Zr3RhAl3Ge2 (P-62m)

Zr3RhAl3Ge2 was derived from Zr3PdAl3Ge2 (P-62m) by replacing Pd by Rh.

Method
We optimised the atoms and lattice with plane-wave PBEsol in our DFT code, keeping the symmetry. For comparison we relaxed it with the machine-learned potential PET-OMat-S.

Computing times, on virtual CPUs of a shared AMD EPYC server
Method | k-points | One run
PBEsol (our DFT code) | 5×5×8 | 28 s on 1 CPU
r2SCAN (our DFT code) | 5×5×8 | 44 s on 1 CPU
mBEEF (VASP) | 5×5×8 | not given
HSE06 (our DFT code) | 5×5×8 | 64 s on 4 CPUs
PET-OMat-S | n/a | under 1 s on 1 CPU
PBEsol+DMFT (w2dynamics) | 10×8×8 | not given
One run is the wall time to compute the 9-atom cell from scratch, at fixed geometry with those k-points, plus any analysis of its bands, orbitals and charges, which differs between methods. DMFT's k-points and times are for primitive cells, which can have fewer atoms, and one run covers its bands and all the iterations of its loop.

The resistivity is only the part that phonons cause in a perfect, ordered crystal, by the Boltzmann equation with harmonic phonons and no thermal expansion. In tests, half of 74 compounds measured 1.1 to 2 times r2SCAN's value, or 1.2 to 2.1 times PBEsol's, in part from their defects. A quarter measured more, carbides often several times as much, and a few about a third less than was computed. With a mean free path under about 3 nm a real metal's resistivity begins to saturate. That is left out, and may be why PBEsol puts titanium's and vanadium's about 25% high. The mean over directions is the inverse of the mean conductivity, and is near a polycrystal's value.

Structure
The crystal is hexagonal (P-62m). Its primitive cell in POSCAR format:
Zr3RhAl3Ge2
1.0
6.6703 0 0
-3.3351 5.7766 0
0 0 3.9645
Al Ge Zr Rh
3 2 3 1
Direct
0 0.2376 0.5
0.2376 0 0.5
0.7624 0.7624 0.5
0.6667 0.3333 0.5
0.3333 0.6667 0.5
0 0.5805 0
0.5805 0 0
0.4195 0.4195 0
0 0 0

Properties
Formation energy (eV/atom): PBEsol gives −0.787, PET-OMat-S gives −0.755
Volume per atom (Å³): PBEsol gives 16.97, PET-OMat-S gives 17.56
Resistivity from phonons at 300 K (mean over directions), in μΩ cm: PBEsol gives 164
Bulk modulus (GPa): PBEsol gives 139, PET-OMat-S gives 122

It has no band gap in PBEsol, and the states at the Fermi level are mainly Zr d. It has none in HSE06 either. Dynamical mean-field theory (PBEsol+DMFT in w2dynamics; U = 4.5 eV and J = 0.67 eV on Rh d) describes the paramagnet at 600 K. Such results depend on U and J. The paramagnet is a Fermi liquid. It has a mass enhancement of 1.0 and no large unscreened d moment.

Stability
At 0 K, PBEsol finds no imaginary vibration in a supercell of 108 atoms.